Cubic Sr2UZnO6 from first principles

This crystal was built from Ba2UCdO6 (Fm-3m) by replacing Ba by Sr, then replacing Cd by Ni, then replacing Ni by Zn.

We optimised the atoms and lattice with plane-wave PBEsol in our DFT code, keeping the symmetry. We then ran the hybrid HSE06 (VASP) on the result.

Computing times, on virtual CPUs of a shared AMD EPYC server
Method | k-points | One run
PBEsol (our DFT code) | 6×6×6 | 5.3 s on 1 CPU
r2SCAN (our DFT code) | 6×6×6 | 13 s on 1 CPU
PBEsol0 (VASP) | 3×3×3 | not given
HSE06 (VASP) | 3×3×3 | not given
One run is the wall time to compute the 10-atom cell from scratch, at fixed geometry with those k-points, plus any analysis of its bands, orbitals and charges, which differs between methods. Semilocal runs correct the energies, forces and stresses of HSE06 (VASP) for a coarse k-mesh, and a single run's time leaves them out.

A machine-learned potential finds that this structure, once disturbed, distorts and gains at least 53 meV per atom. Spin-orbit coupling is strong in a 5f shell, and a method leaves it out unless its name or settings say otherwise. Spin-orbit coupling splits 5f bands by about 1 eV, so the gaps, masses and densities of states of a method without it are rough. PBEsol: Without a Hubbard U, the 5f levels lie too near the Fermi level, and PBEsol's volumes for magnetic 5f compounds are typically 4 to 5% below the measured ones. HSE06: A partly filled 5f shell can settle in one of several states, which need not be the lowest, nor the same in every cell. The HSE06 k-mesh is coarse, which can put its gap about 0.1 eV off.

The crystal is cubic (Fm-3m). Its primitive cell in POSCAR format:
Sr2UZnO6
1.0
0 4.1048 4.1048
4.1048 0 4.1048
4.1048 4.1048 0
O Zn Sr U
6 1 2 1
Direct
0.7495 0.7495 0.2505
0.2505 0.7495 0.2505
0.7495 0.2505 0.2505
0.2505 0.2505 0.7495
0.7495 0.2505 0.7495
0.2505 0.7495 0.7495
0.5 0.5 0.5
0.75 0.75 0.75
0.25 0.25 0.25
0 0 0

At 0 K, PBEsol finds it unstable, with imaginary vibration at the zone centre (down to 177i cm⁻¹).

Property | PBEsol | HSE06
Band gap (eV) | 1.66 | 3.58
Formation energy (eV/atom) | −2.762 | n/a
Volume per atom (Å³) | 13.83 | n/a
Bulk modulus (GPa) | 128 | n/a

In PBEsol the gap is nearly direct.